Crystal record: PtTeF2 (P21/m)

PtTeF2 was built from PtTeCl2 (P21/m) by replacing Cl by F.

Method
Structure relaxed by r2SCAN+rVV10 in our DFT code. Also run on that structure: G0W0@PBE (VASP). Relaxed separately: rVV10 (our DFT code) and r2SCAN+rVV10+SOC (our DFT code).

Computing times, on virtual CPUs of a shared AMD EPYC server
Method | k-points | One run
r2SCAN+rVV10 (our DFT code) | 4×7×4 | 49 s on 1 CPU
rVV10 (our DFT code) | 4×7×4 | 30 s on 1 CPU
SCAN+rVV10 (VASP) | 4×7×4 | not given
r2SCAN+rVV10+SOC (our DFT code) | 4×7×4 | 49 s on 2 CPUs
HSE06 (our DFT code) | 2×4×2 | 36 s on 1 CPU
DSH (our DFT code) | 2×4×2 | 46 s on 1 CPU
G0W0@PBE (VASP) | 2×4×3 | not given
evGW@r2SCAN (VASP) | 2×3×2 | not given
One run is the wall time to compute the 8-atom cell from scratch, at fixed geometry with those k-points, plus any analysis of its bands, orbitals and charges, which differs between methods. One run of DSH (our DFT code) leaves out the run for its permittivity.

The cell's proportions changed by 31% as it relaxed. The G0W0@PBE k-mesh misses a band edge, which was reached by a step of 0.57 eV along the r2SCAN+rVV10 bands.

Structure
{"space_group": "P21/m (No. 11)", "abc_angstrom": [5.854, 3.591, 7.016], "angles": [90, 111.62, 90], "sites": [["F", "2e", 0.253, 0.25, 0.5471], ["F", "2e", 0.6449, 0.25, 0.1161], ["Te", "2e", 0.1951, 0.25, 0.2299], ["Pt", "2e", 0.1214, 0.25, 0.8254]]}

Stability
At 0 K, r2SCAN+rVV10 finds no imaginary vibration at the zone centre.

Properties
Property | r2SCAN+rVV10 | G0W0@PBE | rVV10 | r2SCAN+rVV10+SOC
Band gap (eV) | 1.26 | 1.63 | 0.94 | 1.10
Formation energy (eV/atom) | −1.248 | n/a | −1.197 | −1.223
Volume per atom (Å³) | 17.14 | n/a | 17.68 | 17.23
Bulk modulus (GPa) | n/a | n/a | 55 | n/a
Harmonic-mean electron mass (m_e) | 0.430 | n/a | 0.437 | n/a
Harmonic-mean hole mass (m_e) | 0.73 | n/a | 0.90 | n/a

In r2SCAN+rVV10 the gap is indirect; the valence edge is mainly Pt d, Te p and F p; the conduction edge is mainly Pt d and Te p. evGW@r2SCAN tends to overestimate gaps. The self-consistent evGW@r2SCAN in the program VASP gives a band gap of 2.13 eV. The hybrid DSH in our DFT code disagrees on the band gap, giving 2.24 eV.